Relaxed structures: HfNi2Si2

In HfNi2Si2, one Ni atom in 10 was replaced by Al, Mn or Ag. All runs used one cell of 25 atoms, in which the atoms and the lattice relaxed.

Al substituting for Ni in HfNi2Si2 (I4/mmm), 1 in 10, relaxed in r2SCAN:
{"group": "I-4", "cell": {"a": 8.293, "c": 9.828}, "sites": [["Al", "2d", 0, 0.5, 0.75], ["Hf", "2a", 0, 0, 0], ["Hf", "8g", 0.0968, 0.6974, 0.497], ["Ni", "2c", 0, 0.5, 0.25], ["Ni", "8g", 0.0963, 0.209, 0.7473], ["Ni", "8g", 0.0994, 0.1972, 0.2513], ["Si", "4e", 0, 0, 0.3821], ["Si", "8g", 0.1019, 0.7027, 0.1254], ["Si", "8g", 0.105, 0.7117, 0.8918]]}

Al substituting for Ni in HfNi2Si2 (I4/mmm), 1 in 10, relaxed in PBEsol:
{"group": "I-4", "cell": {"a": 8.262, "c": 9.823}, "sites": [["Al", "2d", 0, 0.5, 0.75], ["Hf", "2a", 0, 0, 0], ["Hf", "8g", 0.097, 0.6975, 0.4969], ["Ni", "2c", 0, 0.5, 0.25], ["Ni", "8g", 0.0964, 0.2087, 0.7471], ["Ni", "8g", 0.0996, 0.1971, 0.2515], ["Si", "4e", 0, 0, 0.3824], ["Si", "8g", 0.1017, 0.7028, 0.1252], ["Si", "8g", 0.1049, 0.712, 0.8921]]}

Al substituting for Ni in HfNi2Si2 (I4/mmm), 1 in 10, relaxed in HSE06:
{"group": "I-4", "cell": {"a": 8.332, "c": 9.753}, "sites": [["Al", "2d", 0, 0.5, 0.75], ["Hf", "2a", 0, 0, 0], ["Hf", "8g", 0.0969, 0.6981, 0.4959], ["Ni", "2c", 0, 0.5, 0.25], ["Ni", "8g", 0.0955, 0.2107, 0.7471], ["Ni", "8g", 0.0988, 0.1972, 0.251], ["Si", "4e", 0, 0, 0.3807], ["Si", "8g", 0.1023, 0.7029, 0.1274], ["Si", "8g", 0.1051, 0.7123, 0.8916]]}

Mn substituting for Ni in HfNi2Si2 (I4/mmm), 1 in 10, relaxed in r2SCAN:
{"group": "I-4", "cell": {"a": 8.33, "c": 9.637}, "sites": [["Hf", "2a", 0, 0, 0], ["Hf", "8g", 0.0985, 0.6972, 0.5045], ["Mn", "2d", 0, 0.5, 0.75], ["Ni", "2c", 0, 0.5, 0.25], ["Ni", "8g", 0.0975, 0.1985, 0.2494], ["Ni", "8g", 0.1017, 0.1991, 0.7497], ["Si", "4e", 0, 0, 0.3817], ["Si", "8g", 0.0997, 0.701, 0.8799], ["Si", "8g", 0.1008, 0.6989, 0.1196]]}

Mn substituting for Ni in HfNi2Si2 (I4/mmm), 1 in 10, relaxed in PBEsol:
{"group": "I-4", "cell": {"a": 8.301, "c": 9.628}, "sites": [["Hf", "2a", 0, 0, 0], ["Hf", "8g", 0.0985, 0.6974, 0.5043], ["Mn", "2d", 0, 0.5, 0.75], ["Ni", "2c", 0, 0.5, 0.25], ["Ni", "8g", 0.0975, 0.1985, 0.2492], ["Ni", "8g", 0.1015, 0.1996, 0.7497], ["Si", "4e", 0, 0, 0.3819], ["Si", "8g", 0.0997, 0.7011, 0.8804], ["Si", "8g", 0.101, 0.6989, 0.1195]]}

Mn substituting for Ni in HfNi2Si2 (I4/mmm), 1 in 10, relaxed in HSE06:
{"group": "I-4", "cell": {"a": 8.362, "c": 9.567}, "sites": [["Hf", "2a", 0, 0, 0], ["Hf", "8g", 0.0982, 0.6966, 0.5046], ["Mn", "2d", 0, 0.5, 0.75], ["Ni", "2c", 0, 0.5, 0.25], ["Ni", "8g", 0.097, 0.1979, 0.2493], ["Ni", "8g", 0.1021, 0.1991, 0.7495], ["Si", "4e", 0, 0, 0.3808], ["Si", "8g", 0.0995, 0.7009, 0.8788], ["Si", "8g", 0.101, 0.6987, 0.1211]]}

Ag substituting for Ni in HfNi2Si2 (I4/mmm), 1 in 10, relaxed in r2SCAN:
{"group": "I-4", "cell": {"a": 8.371, "c": 9.752}, "sites": [["Ag", "2d", 0, 0.5, 0.75], ["Hf", "2a", 0, 0, 0], ["Hf", "8g", 0.0986, 0.7005, 0.4954], ["Ni", "2c", 0, 0.5, 0.25], ["Ni", "8g", 0.0986, 0.2003, 0.2529], ["Ni", "8g", 0.1006, 0.1985, 0.748], ["Si", "4e", 0, 0, 0.3816], ["Si", "8g", 0.1002, 0.7011, 0.1222], ["Si", "8g", 0.1055, 0.7132, 0.8873]]}

Ag substituting for Ni in HfNi2Si2 (I4/mmm), 1 in 10, relaxed in PBEsol:
{"group": "I-4", "cell": {"a": 8.341, "c": 9.734}, "sites": [["Ag", "2d", 0, 0.5, 0.75], ["Hf", "2a", 0, 0, 0], ["Hf", "8g", 0.0987, 0.7003, 0.4959], ["Ni", "2c", 0, 0.5, 0.25], ["Ni", "8g", 0.0985, 0.2004, 0.2532], ["Ni", "8g", 0.1005, 0.1986, 0.7481], ["Si", "4e", 0, 0, 0.3818], ["Si", "8g", 0.0999, 0.701, 0.1217], ["Si", "8g", 0.1055, 0.7132, 0.8871]]}

Ag substituting for Ni in HfNi2Si2 (I4/mmm), 1 in 10, relaxed in HSE06:
{"group": "I-4", "cell": {"a": 8.419, "c": 9.659}, "sites": [["Ag", "2d", 0, 0.5, 0.75], ["Hf", "2a", 0, 0, 0], ["Hf", "8g", 0.0987, 0.7006, 0.4951], ["Ni", "2c", 0, 0.5, 0.25], ["Ni", "8g", 0.0982, 0.2002, 0.2529], ["Ni", "8g", 0.1002, 0.1996, 0.7477], ["Si", "4e", 0, 0, 0.38], ["Si", "8g", 0.1005, 0.7013, 0.1242], ["Si", "8g", 0.1058, 0.714, 0.8867]]}
